Cu3AgBr4Cl4 (C2/m)

This crystal was modelled from AgBrCl (P2/m) by replacing 75% of the Ag by Cu in an ordered pattern.

rVV10: plane-wave DFT (our DFT code), gave the structure
HSE06+D3(BJ): hybrid DFT (our DFT code), relaxed for itself

Computing times, on virtual CPUs of a shared AMD EPYC server
Method | k-points | One run
rVV10 (our DFT code) | 5×5×5 | 77 s on 2 CPUs
OFR2 (VASP) | 5×5×5 | not given
HSE06+D3(BJ) (our DFT code) | 5×5×5 | 80 s on 12 CPUs
PBEsol+DMFT (w2dynamics) | 6×6×6 | not given
One run is the wall time to compute the 12-atom cell from scratch, at fixed geometry with those k-points, plus any analysis of its bands, orbitals and charges, which differs between methods. DMFT's k-points and times are for primitive cells, which can have fewer atoms, and one run covers its bands and all the iterations of its loop.

The formation energy's elemental references include the Br2 molecule. HSE06+D3(BJ) (our DFT code): In tests on layered crystals, this functional made a layer's own lattice about 1% too small, and put the layers about 3% too close. HSE06+D3(BJ) tends to make a metal's bands too wide and its moments too large, so a GGA is often nearer to measurement. The density of states is a broadened average over interpolated bands, and can be 20% or more from the value at the Fermi level itself. Bulk Cu3AgBr4Cl4 was computed with parallel spins. At its relaxed geometry under rVV10, the lower of two antiparallel starts ends within 15 meV per magnetic atom, so the true order is left open. The geometry comes from the rVV10 functional, which tends to make lattice constants too large, by up to about 3%.

The crystal is monoclinic (C2/m). Its primitive cell in extended XYZ format, in Å:
12
Lattice="-3.7053 0 -6.1259 0 6.9947 0 6.8915 -3.4974 0.0452" pbc="T T T"
Cl -2.13 1.749 -6.098
Cl 1.562 5.246 -0.009
Cl 5.316 -1.749 0.017
Cl 1.624 1.749 -6.071
Br 3.231 3.611 -2.917
Br 3.231 -0.114 -2.917
Br -0.045 0.114 -3.163
Br -0.045 3.383 -3.163
Cu 0 0.007 0
Cu 0 3.491 0
Cu -1.853 1.749 -3.063
Ag -1.853 5.246 -3.063

Formation energy (eV/atom): rVV10 gives −0.598
Spin moment per atom (μB): rVV10 gives 0.15, HSE06+D3(BJ) gives 0.23
Volume per atom (Å³): rVV10 gives 24.51
Density of states within 0.4 eV of E_F (states/eV per atom): rVV10 gives 0.49, HSE06+D3(BJ) gives 0.11

It has no band gap in rVV10, and the states at the Fermi level are mainly Br p and Cu d. It has none in HSE06+D3(BJ) either. Local-orbital LDA in the program SIESTA disagrees on the density of states within 0.4 eV of E_F, giving 0.94 states/eV per atom. r2SCAN-L in the program VASP has no result, as it failed a test of convergence. Dynamical mean-field theory (PBEsol+DMFT in w2dynamics; U = 9.4 eV and J = 0.98 eV on Cu d; a static U of 3 eV on Br p and 4 eV on Cl p) describes the paramagnet at 600 K. Such results depend on U and J, and some true Mott insulators stay metals. The paramagnet is a Fermi liquid. It has a mass enhancement of 1.0 and no large unscreened d moment.

At 0 K, rVV10 finds no imaginary vibration at the zone centre.